NbMnFe (Imma)

The starting structure is a calculated one from the Alexandria database (agm005600803).

Method
Structure relaxed by r2SCAN in the program VASP. Relaxed separately: PBEsol (VASP) and the machine-learned potential PET-OMat-S.

Computing times, on virtual CPUs of a shared Intel Xeon server
Method | k-points | One run
r2SCAN (VASP) | 10×10×10 | not given
r2SCAN (GPAW) | 10×10×10 | 8.6 min on 8 CPUs
PBEsol (VASP) | 10×10×10 | not given
LAK (VASP) | 10×10×10 | not given
PET-OMat-S | n/a | under 1 s on 1 CPU
One run is the wall time to compute the 6-atom cell from scratch, at fixed geometry with those k-points, plus any analysis of its bands, orbitals and charges, which differs between methods.

The properties listed below are for a state with no moment on Fe or Mn. The formation energy's elemental references include antiferromagnetic fcc Mn. The density of states is a broadened average over interpolated bands, and can be 20% or more from the value at the Fermi level itself. The k-mesh alone can make changes of about 3% in the density of states, so its trend here is hardly resolved. A review of the runs doubts the formation energy from r2SCAN (VASP), as a missing or small moment may come from starting with too little spin, or none.

Properties
Property | r2SCAN | PBEsol | PET-OMat-S
Formation energy (eV/atom) | 0.189 | −0.199 | −0.151
Volume per atom (Å³) | 12.67 | 12.47 | 13.09
Bulk modulus (GPa) | n/a | n/a | 170
Density of states at E_F (states/eV per atom) | 1.21 | 1.28 | n/a

It has no band gap in r2SCAN, and the states at the Fermi level are mainly Fe d and Mn d.

Stability
At 0 K, PET-OMat-S finds no imaginary vibration in a supercell of 48 atoms. In r2SCAN it is unstable against its elements.

Structure
The crystal is orthorhombic (Imma). Its primitive cell in extended XYZ format, in Å:
6
Lattice="-2.3359 3.3555 -2.4255 2.3359 3.3555 2.4255 2.3359 -3.3555 -2.4255" pbc="T T T"
Mn 1.168 1.678 1.213
Mn 1.168 -1.678 -1.213
Fe 0 0 -2.426
Fe 0 0 0
Nb 2.336 0.819 -1.213
Nb 0 2.536 -1.213